Relaxed structures: ZrNiSi

In ZrNiSi, one Zr atom in 8 (site 1 of 2) was replaced by Nb or Hf. All runs used one cell of 24 atoms, in which the atoms and the lattice relaxed.

Nb substituting for Zr (site 1 of 2) in ZrNiSi (Imm2), 1 in 8, relaxed in r2SCAN:
{"group": "Fmm2", "cell": {"a": 7.838, "b": 13.182, "c": 13.712}, "sites": [["Nb", "4a", 0, 0, 0.9996], ["Ni", "8c", 0, 0.099, 0.1829], ["Ni", "8c", 0, 0.0993, 0.6815], ["Ni", "16e", 0.2499, 0.1497, 0.4326], ["Si", "8c", 0, 0.1359, 0.8489], ["Si", "8c", 0, 0.1401, 0.3472], ["Si", "16e", 0.2471, 0.1078, 0.0962], ["Zr", "4a", 0, 0, 0.4992], ["Zr", "8b", 0.25, 0.25, 0.2492], ["Zr", "8c", 0, 0.2486, 0.0341], ["Zr", "8d", 0.2477, 0, 0.786]]}

Nb substituting for Zr (site 1 of 2) in ZrNiSi (Imm2), 1 in 8, relaxed in PBEsol:
{"group": "Fmm2", "cell": {"a": 7.81, "b": 13.036, "c": 13.673}, "sites": [["Nb", "4a", 0, 0, 0.9992], ["Ni", "8c", 0, 0.0988, 0.183], ["Ni", "8c", 0, 0.0991, 0.6816], ["Ni", "16e", 0.25, 0.15, 0.9328], ["Si", "8c", 0, 0.1372, 0.8486], ["Si", "8c", 0, 0.1414, 0.3471], ["Si", "16e", 0.2473, 0.107, 0.0961], ["Zr", "4a", 0, 0, 0.4984], ["Zr", "8b", 0.25, 0.25, 0.2486], ["Zr", "8c", 0, 0.2486, 0.0347], ["Zr", "8d", 0.2481, 0, 0.7865]]}

Hf substituting for Zr (site 1 of 2) in ZrNiSi (Imm2), 1 in 8, relaxed in r2SCAN:
{"group": "Fmm2", "cell": {"a": 7.865, "b": 13.272, "c": 13.734}, "sites": [["Hf", "4a", 0, 0, 0.0007], ["Ni", "8c", 0, 0.0996, 0.1815], ["Ni", "8c", 0, 0.1002, 0.6823], ["Ni", "16e", 0.2495, 0.1493, 0.9325], ["Si", "8c", 0, 0.1372, 0.8477], ["Si", "8c", 0, 0.1377, 0.3472], ["Si", "16e", 0.2498, 0.1116, 0.0973], ["Zr", "4a", 0, 0, 0.5003], ["Zr", "8b", 0.25, 0.25, 0.2506], ["Zr", "8c", 0, 0.2498, 0.0335], ["Zr", "8d", 0.25, 0, 0.7839]]}

Hf substituting for Zr (site 1 of 2) in ZrNiSi (Imm2), 1 in 8, relaxed in PBEsol:
{"group": "Fmm2", "cell": {"a": 7.839, "b": 13.092, "c": 13.705}, "sites": [["Hf", "4a", 0, 0, 0.9997], ["Ni", "8c", 0, 0.0994, 0.1818], ["Ni", "8c", 0, 0.0999, 0.6825], ["Ni", "16e", 0.2495, 0.1497, 0.9327], ["Si", "8c", 0, 0.1391, 0.8474], ["Si", "8c", 0, 0.1394, 0.3471], ["Si", "16e", 0.2499, 0.11, 0.0972], ["Zr", "4a", 0, 0, 0.4995], ["Zr", "8b", 0.25, 0.25, 0.2497], ["Zr", "8c", 0, 0.2499, 0.0343], ["Zr", "8d", 0.25, 0, 0.7846]]}
